Trigonal Sc2SnP from first principles

Sc2SnP was derived from Sc2SnAs (R-3m) by replacing As by P.

We optimised the atoms and lattice with plane-wave r2SCAN in our DFT code, keeping the symmetry. For comparison we relaxed it with the hybrid HSE06 (our DFT code), PBEsol (our DFT code) and the machine-learned potential SevenNet-0.

Computing times, on virtual CPUs of a shared AMD EPYC server
Method | k-points | One run
r2SCAN (our DFT code) | 11×11×11 | 37 s on 1 CPU
PBEsol (our DFT code) | 11×11×11 | 32 s on 1 CPU
LAK (VASP) | 11×11×11 | not given
mBEEF (VASP) | 11×11×11 | not given
HSE06 (our DFT code) | 9×9×9 | 34 s on 6 CPUs
HISS (our DFT code) | 9×9×9 | 31 s on 6 CPUs
SevenNet-0 | n/a | under 1 s on 1 CPU
One run is the wall time to compute the 4-atom cell from scratch, at fixed geometry with those k-points, plus any analysis of its bands, orbitals and charges, which differs between methods.

The formation energy's elemental references include orthorhombic P. HSE06 tends to make a metal's bands too wide and its moments too large, so a GGA is often nearer to measurement. The density of states is a broadened average over interpolated bands, and can be 20% or more from the value at the Fermi level itself.

Property | Method and value
Formation energy (eV/atom) | r2SCAN gives −1.183, HSE06 gives −1.182, PBEsol gives −1.126, SevenNet-0 gives −1.132
Volume per atom (Å³) | r2SCAN gives 21.70, HSE06 gives 21.54, PBEsol gives 20.97, SevenNet-0 gives 21.79
Bulk modulus (GPa) | HSE06 gives 82, PBEsol gives 81, SevenNet-0 gives 91
Density of states at E_F (states/eV per atom) | r2SCAN gives 0.35, HSE06 gives 0.29, PBEsol gives 0.36
Shear modulus (GPa) | HSE06 gives 45, PBEsol gives 43, SevenNet-0 gives 20
Debye temperature from elasticity (K) | HSE06 gives 371, PBEsol gives 363, SevenNet-0 gives 250
Highest phonon at Γ (cm⁻¹) | r2SCAN gives 359, HSE06 gives 368, PBEsol gives 370, SevenNet-0 gives 300

It has no band gap in r2SCAN, and the states at the Fermi level are mainly Sc d. It has none in HSE06 or HISS either.

At 0 K, r2SCAN finds no imaginary vibration at the zone centre, though SevenNet-0 finds a vibration that is very soft or unstable.

data_Sc2SnP
_symmetry_space_group_name_H-M 'R-3m'
_symmetry_Int_Tables_number 166
_cell_length_a 3.685
_cell_length_b 3.685
_cell_length_c 22.146
_cell_angle_alpha 90
_cell_angle_beta 90
_cell_angle_gamma 120
loop_
_atom_site_label
_atom_site_fract_x
_atom_site_fract_y
_atom_site_fract_z
Sc1 0 0 0.233
P1 0 0 0.5
Sn1 0 0 0